Computed properties of B7NP6 (R3m)

This crystal was modelled from Ga7NP6 (R3m; itself made from GaP by substitution) by replacing Ga by B.

How was it computed?
r2SCAN: meta-GGA DFT (VASP), gave the structure
HSE06: hybrid DFT (VASP), at the r2SCAN geometry
PBEsol: plane-wave DFT (VASP), relaxed for itself

Computing times, on virtual CPUs of a shared Intel Xeon server
Method | k-points | One run
r2SCAN (VASP) | 9×9×9 | 2.6 min on 4 CPUs
PBEsol (VASP) | 9×9×9 | 2 min on 2 CPUs
HSE06 (VASP) | 5×5×5 | 11 min on 16 CPUs
One run is the wall time to compute the 14-atom cell from scratch, at fixed geometry with those k-points, plus any analysis of its bands, orbitals and charges, which differs between methods.

A machine-learned potential finds that this structure, once disturbed, distorts and gains at least 79 meV per atom. The formation energy's elemental references include orthorhombic P.

Where are the atoms?
The crystal is trigonal (R3m). Its primitive cell in POSCAR format:
B7NP6
1.0
-3.1364 0 0
1.5682 -2.7162 0
1.5682 0.9054 17.8552
N P B
1 6 7
Direct
0.2169 0.1084 0.3253
0.9298 0.9649 0.8947
0.4984 0.2492 0.7476
0.067 0.5335 0.6006
0.6358 0.8179 0.4537
0.7923 0.3962 0.1885
0.3612 0.6806 0.0417
0.0029 0.0015 0.0044
0.5716 0.2858 0.8573
0.1402 0.5701 0.7103
0.7088 0.8544 0.5633
0.276 0.138 0.414
0.8648 0.4324 0.2972
0.4343 0.7172 0.1515

What does the calculation predict?
Property | r2SCAN | HSE06 | PBEsol
Band gap (eV) | 1.12 | 1.72 | 0.81
Formation energy (eV/atom) | −0.394 | n/a | −0.356
Volume per atom (Å³) | 10.86 | n/a | 10.78
Harmonic-mean hole mass (m_e) | 0.36 | n/a | 0.36

In r2SCAN the gap is direct; the valence edge is mainly B p and P p; the conduction edge is mainly B s, N s and B p.

What is known of its stability?
At 0 K, the machine-learned potential MACE-MPA-0 finds a vibration that is very soft or unstable.